Relaxed structures: Sr3Fe2GaO9

One point defect at a time was put into Sr3Fe2GaO9: O vacancy (next to 2 Fe); Fe vacancy; Sr vacancy (site 1 of 2). The perfect cell has 45 atoms. Its lattice was held, and the atoms relaxed.

A neutral O vacancy (next to 2 Fe) in Sr3Fe2GaO9 (P-3m1), 45-atom cell, spin-polarized, relaxed in r2SCAN:
{"group": "P-1", "cell": {"a": 8.564, "b": 8.564, "c": 8.564, "alpha": 66.36, "beta": 66.36, "gamma": 66.36}, "sites": [["Fe", "2i", 0.0582, 0.7353, 0.3838], ["Fe", "2i", 0.2766, 0.6101, 0.9429], ["Fe", "2i", 0.3908, 0.058, 0.7244], ["Ga", "1h", 0.5, 0.5, 0.5], ["Ga", "2i", 0.1659, 0.1725, 0.1685], ["O", "1e", 0.5, 0.5, 0], ["O", "1f", 0.5, 0, 0.5], ["O", "2i", 0.0588, 0.72, 0.8905], ["O", "2i", 0.0597, 0.2528, 0.3885], ["O", "2i", 0.1091, 0.9528, 0.2904], ["O", "2i", 0.1594, 0.663, 0.1782], ["O", "2i", 0.1657, 0.1792, 0.6613], ["O", "2i", 0.2274, 0.3928, 0.051], ["O", "2i", 0.2605, 0.5953, 0.4518], ["O", "2i", 0.2791, 0.1076, 0.9422], ["O", "2i", 0.326, 0.835, 0.8369], ["O", "2i", 0.3881, 0.5597, 0.7244], ["O", "2i", 0.3973, 0.0584, 0.2222], ["O", "2i", 0.4534, 0.2723, 0.6144], ["Sr", "1a", 0, 0, 0], ["Sr", "2i", 0.1158, 0.44, 0.7863], ["Sr", "2i", 0.2259, 0.8887, 0.5582], ["Sr", "2i", 0.3463, 0.3289, 0.3279], ["Sr", "2i", 0.4433, 0.7785, 0.1102]]}

A neutral O vacancy (next to 2 Fe) in Sr3Fe2GaO9 (P-3m1), 45-atom cell, spin-polarized, relaxed in PBEsol:
{"group": "P-1", "cell": {"a": 8.51, "b": 8.51, "c": 8.51, "alpha": 66.32, "beta": 66.32, "gamma": 66.32}, "sites": [["Fe", "2i", 0.0559, 0.7241, 0.3896], ["Fe", "2i", 0.2664, 0.6169, 0.9423], ["Fe", "2i", 0.3886, 0.0564, 0.7223], ["Ga", "1h", 0.5, 0.5, 0.5], ["Ga", "2i", 0.173, 0.1689, 0.1657], ["O", "1f", 0.5, 0, 0.5], ["O", "1g", 0, 0.5, 0.5], ["O", "2i", 0.0467, 0.7097, 0.8932], ["O", "2i", 0.0578, 0.2224, 0.3974], ["O", "2i", 0.1074, 0.9405, 0.2791], ["O", "2i", 0.1617, 0.1647, 0.674], ["O", "2i", 0.1813, 0.6605, 0.1655], ["O", "2i", 0.2557, 0.388, 0.0585], ["O", "2i", 0.2703, 0.6163, 0.4517], ["O", "2i", 0.2804, 0.109, 0.9378], ["O", "2i", 0.337, 0.8253, 0.8384], ["O", "2i", 0.3943, 0.0494, 0.2271], ["O", "2i", 0.4037, 0.5503, 0.7378], ["O", "2i", 0.4386, 0.2738, 0.6127], ["Sr", "1a", 0, 0, 0], ["Sr", "2i", 0.111, 0.4427, 0.7731], ["Sr", "2i", 0.2207, 0.8898, 0.5562], ["Sr", "2i", 0.3286, 0.3278, 0.3464], ["Sr", "2i", 0.4395, 0.7862, 0.1166]]}

A neutral O vacancy (next to 2 Fe) in Sr3Fe2GaO9 (P-3m1), 45-atom cell, spin-polarized, relaxed in r2SCAN+rVV10:
{"group": "P-1", "cell": {"a": 8.537, "b": 8.537, "c": 8.537, "alpha": 66.36, "beta": 66.36, "gamma": 66.36}, "sites": [["Fe", "2i", 0.058, 0.7343, 0.3842], ["Fe", "2i", 0.2766, 0.6101, 0.943], ["Fe", "2i", 0.3907, 0.0581, 0.7244], ["Ga", "1h", 0.5, 0.5, 0.5], ["Ga", "2i", 0.166, 0.1722, 0.1686], ["O", "1e", 0.5, 0.5, 0], ["O", "1f", 0.5, 0, 0.5], ["O", "2i", 0.0587, 0.7203, 0.8903], ["O", "2i", 0.0598, 0.2528, 0.3881], ["O", "2i", 0.1091, 0.9521, 0.2906], ["O", "2i", 0.1595, 0.6625, 0.1781], ["O", "2i", 0.1661, 0.1796, 0.6611], ["O", "2i", 0.2275, 0.3928, 0.0507], ["O", "2i", 0.2607, 0.5946, 0.4521], ["O", "2i", 0.279, 0.1075, 0.9425], ["O", "2i", 0.3259, 0.8351, 0.8369], ["O", "2i", 0.3882, 0.5598, 0.7242], ["O", "2i", 0.3971, 0.0585, 0.222], ["O", "2i", 0.4537, 0.272, 0.6147], ["Sr", "1a", 0, 0, 0], ["Sr", "2i", 0.1158, 0.44, 0.7864], ["Sr", "2i", 0.2256, 0.8887, 0.5581], ["Sr", "2i", 0.3463, 0.3288, 0.3279], ["Sr", "2i", 0.4432, 0.7786, 0.1104]]}

A neutral Fe vacancy in Sr3Fe2GaO9 (P-3m1), 45-atom cell, spin-polarized, relaxed in r2SCAN:
{"group": "R3", "cell": {"a": 9.373, "c": 19.912}, "sites": [["Fe", "3a", 0, 0, 0.0582], ["Fe", "3a", 0, 0, 0.723], ["Fe", "9b", 0.0027, 0.3355, 0.278], ["Ga", "9b", 0.0021, 0.6618, 0.5029], ["O", "9b", 0.0001, 0.1851, 0.3287], ["O", "9b", 0.0002, 0.1632, 0.0008], ["O", "9b", 0.0013, 0.4956, 0.5566], ["O", "9b", 0.0032, 0.8439, 0.7718], ["O", "9b", 0.0085, 0.1701, 0.6633], ["O", "9b", 0.1495, 0.6677, 0.1141], ["O", "9b", 0.1577, 0.3364, 0.2244], ["O", "9b", 0.1614, 0.1553, 0.1093], ["O", "9b", 0.1716, 0.3436, 0.5587], ["Sr", "3a", 0, 0, 0.2291], ["Sr", "3a", 0, 0, 0.5472], ["Sr", "3a", 0, 0, 0.8914], ["Sr", "9b", 0.0001, 0.316, 0.4427], ["Sr", "9b", 0.0081, 0.6669, 0.0027]]}

A neutral Fe vacancy in Sr3Fe2GaO9 (P-3m1), 45-atom cell, spin-polarized, relaxed in PBEsol:
{"group": "R3", "cell": {"a": 9.31, "c": 19.792}, "sites": [["Fe", "3a", 0, 0, 0.3891], ["Fe", "3a", 0, 0, 0.7245], ["Fe", "9b", 0.0027, 0.3354, 0.9448], ["Ga", "9b", 0.0018, 0.662, 0.1689], ["O", "9b", 0.0006, 0.4951, 0.224], ["O", "9b", 0.0008, 0.1638, 0.6676], ["O", "9b", 0.0012, 0.1845, 0.996], ["O", "9b", 0.0035, 0.8434, 0.4386], ["O", "9b", 0.0099, 0.1697, 0.33], ["O", "9b", 0.1517, 0.6672, 0.7798], ["O", "9b", 0.1586, 0.337, 0.8909], ["O", "9b", 0.1627, 0.1545, 0.776], ["O", "9b", 0.1714, 0.3442, 0.2255], ["Sr", "3a", 0, 0, 0.2136], ["Sr", "3a", 0, 0, 0.5583], ["Sr", "3a", 0, 0, 0.8956], ["Sr", "9b", 0.0083, 0.6676, 0.6693], ["Sr", "9b", 0.0172, 0.3502, 0.7762]]}

A neutral Fe vacancy in Sr3Fe2GaO9 (P-3m1), 45-atom cell, spin-polarized, relaxed in r2SCAN+rVV10:
{"group": "R3", "cell": {"a": 9.344, "c": 19.849}, "sites": [["Fe", "3a", 0, 0, 0.0581], ["Fe", "3a", 0, 0, 0.7229], ["Fe", "9b", 0.0023, 0.3349, 0.278], ["Ga", "9b", 0.0017, 0.6621, 0.5027], ["O", "9b", 0.0014, 0.4954, 0.5567], ["O", "9b", 0.0037, 0.8439, 0.7722], ["O", "9b", 0.0075, 0.1694, 0.6636], ["O", "9b", 0.1492, 0.4825, 0.9955], ["O", "9b", 0.1505, 0.6675, 0.1137], ["O", "9b", 0.158, 0.3359, 0.2244], ["O", "9b", 0.1614, 0.1557, 0.1093], ["O", "9b", 0.1635, 0.0002, 0.0007], ["O", "9b", 0.1712, 0.3427, 0.5587], ["Sr", "3a", 0, 0, 0.2288], ["Sr", "3a", 0, 0, 0.5474], ["Sr", "3a", 0, 0, 0.8911], ["Sr", "9b", 0.0002, 0.3166, 0.4428], ["Sr", "9b", 0.0079, 0.6668, 0.0026]]}

A neutral Sr vacancy (site 1 of 2) in Sr3Fe2GaO9 (P-3m1), 45-atom cell, spin-polarized, relaxed in r2SCAN:
{"group": "R-3", "cell": {"a": 9.373, "c": 19.912}, "sites": [["Fe", "18f", 0.0015, 0.6715, 0.9437], ["Ga", "3b", 0, 0, 0.5], ["Ga", "6c", 0, 0, 0.1629], ["O", "9e", 0, 0.5, 0], ["O", "18f", 0.0006, 0.8231, 0.8882], ["O", "18f", 0.0016, 0.171, 0.4419], ["O", "18f", 0.0024, 0.832, 0.224], ["O", "18f", 0.0081, 0.5031, 0.3338], ["Sr", "6c", 0, 0, 0.3326], ["Sr", "18f", 0.0009, 0.6689, 0.1086]]}

A neutral Sr vacancy (site 1 of 2) in Sr3Fe2GaO9 (P-3m1), 45-atom cell, spin-polarized, relaxed in PBEsol:
{"group": "R-3", "cell": {"a": 9.31, "c": 19.792}, "sites": [["Fe", "18f", 0.0013, 0.6712, 0.9438], ["Ga", "3b", 0, 0, 0.5], ["Ga", "6c", 0, 0, 0.1632], ["O", "9e", 0, 0.5, 0], ["O", "18f", 0.0009, 0.8229, 0.8885], ["O", "18f", 0.0021, 0.1717, 0.4417], ["O", "18f", 0.0029, 0.832, 0.2245], ["O", "18f", 0.0088, 0.5042, 0.3336], ["Sr", "6c", 0, 0, 0.3326], ["Sr", "18f", 0.0009, 0.6657, 0.7752]]}

A neutral Sr vacancy (site 1 of 2) in Sr3Fe2GaO9 (P-3m1), 45-atom cell, spin-polarized, relaxed in r2SCAN+rVV10:
{"group": "R-3", "cell": {"a": 9.344, "c": 19.849}, "sites": [["Fe", "18f", 0.0021, 0.6717, 0.9437], ["Ga", "3b", 0, 0, 0.5], ["Ga", "6c", 0, 0, 0.1628], ["O", "9e", 0, 0.5, 0], ["O", "18f", 0.0006, 0.8232, 0.8882], ["O", "18f", 0.0017, 0.1712, 0.4419], ["O", "18f", 0.0025, 0.8322, 0.2241], ["O", "18f", 0.0078, 0.5026, 0.3339], ["Sr", "6c", 0, 0, 0.3327], ["Sr", "18f", 0.0011, 0.6654, 0.7755]]}
